Relaxed structures: SnPbSi4Ge6

Films of SnPbSi4Ge6 with (010) faces were cut to different thicknesses. Each has the bulk's composition, and bare surfaces. Indices refer to the conventional cell of the ordered crystal (Cm). The in-plane lattice was held at the bulk's, and all atoms relaxed.

The (010) surface of SnPbSi4Ge6 (Cm), 6.1 Å film, relaxed in PBEsol:
12
Lattice="7.0533 0.0018 0 -2.3984 6.6313 0 0 0 17.4345" pbc="T T F"
Ge 2.116 0.99 6.238
Ge 4.715 4.116 6.181
Si 2.708 3.192 7.278
Si -2.15 6.316 7.278
Sn 2.933 0.418 8.717
Ge 5.667 0.618 8.717
Pb 5.64 3.467 8.717
Ge 1.275 4.41 8.717
Si 2.708 3.192 10.157
Si -2.15 6.316 10.157
Ge 2.116 0.99 11.197
Ge 4.715 4.116 11.253

The (010) surface of SnPbSi4Ge6 (Cm), 12.2 Å film, relaxed in PBEsol:
24
Lattice="7.0533 0.0018 0 -2.3984 6.6313 0 0 0 23.5213" pbc="T T F"
Ge 4.648 4.156 5.99
Ge 2.308 0.86 6.071
Si 2.764 3.05 7.14
Si -1.995 6.307 7.126
Sn 3.28 0.178 8.508
Pb 5.666 3.448 8.519
Ge 5.961 0.648 8.712
Ge 1.347 4.126 8.736
Si 6.931 0.079 10.824
Ge 2.151 0.968 10.795
Ge 4.48 4.279 10.848
Si 2.203 3.412 10.855
Si 3.402 0.097 12.666
Ge 5.679 0.963 12.673
Si 5.732 3.394 12.697
Ge 0.952 4.283 12.726
Ge 2.546 0.811 14.786
Ge 4.762 3.963 14.809
Pb 6.865 0.133 15.003
Sn 2.081 3.494 15.013
Si -0.796 2.992 16.395
Si 1.564 6.366 16.381
Ge 5.847 0.84 17.531
Ge 1.109 4.176 17.45

The (010) surface of SnPbSi4Ge6 (Cm), 18.3 Å film, relaxed in PBEsol:
36
Lattice="7.0533 0.0018 0 -2.3984 6.6313 0 0 0 29.6081" pbc="T T F"
Ge 4.724 4.103 6.008
Ge 2.374 0.812 6.083
Si 2.824 3.005 7.139
Si -1.937 6.266 7.123
Sn 3.311 0.153 8.542
Pb 5.709 3.42 8.554
Ge 5.998 0.614 8.674
Ge 1.393 4.101 8.696
Si 6.955 0.059 10.788
Ge 2.179 0.944 10.841
Si 2.241 3.39 10.814
Ge 4.514 4.261 10.888
Ge 5.682 0.959 12.598
Si 3.429 0.069 12.723
Si 5.774 3.375 12.737
Ge 0.981 4.267 12.655
Pb 6.935 0.075 14.804
Ge 2.461 0.793 14.804
Sn 2.225 3.399 14.804
Ge 4.758 4.041 14.804
Si 3.429 0.069 16.885
Si 5.774 3.375 16.871
Ge 5.682 0.959 17.01
Ge 0.981 4.267 16.953
Ge 4.514 4.261 18.72
Si 6.955 0.059 18.82
Ge 2.179 0.944 18.767
Si 2.241 3.39 18.794
Ge 5.998 0.614 20.935
Ge 1.393 4.101 20.912
Sn 3.311 0.153 21.066
Pb 5.709 3.42 21.054
Si 2.824 3.005 22.469
Si -1.937 6.266 22.485
Ge 2.374 0.812 23.525
Ge 4.724 4.103 23.6
